Relaxed structures: TiFe

In TiFe, a fraction x of the Fe atoms was replaced by Co. Every composition used one cell of 8 atoms with 4 of these sites, and the atoms and the lattice relaxed.

Ti4Fe3Co (Im-3m), spin-polarized, relaxed in PBEsol (VASP):
{"group": "Im-3m", "cell": {"a": 5.836}, "sites": [["Co", "2a", 0, 0, 0], ["Fe", "6b", 0, 0, 0.5], ["Ti", "8c", 0.25, 0.25, 0.25]]}

Ti2FeCo (P4/mmm), spin-polarized, relaxed in PBEsol (VASP):
{"group": "P4/mmm", "cell": {"a": 4.138, "c": 2.921}, "sites": [["Co", "1a", 0, 0, 0], ["Fe", "1c", 0.5, 0.5, 0], ["Ti", "2e", 0, 0.5, 0.5]]}

Ti4FeCo3 (Im-3m), spin-polarized, relaxed in PBEsol (VASP):
{"group": "Im-3m", "cell": {"a": 5.861}, "sites": [["Co", "6b", 0, 0, 0.5], ["Fe", "2a", 0, 0, 0], ["Ti", "8c", 0.25, 0.25, 0.25]]}
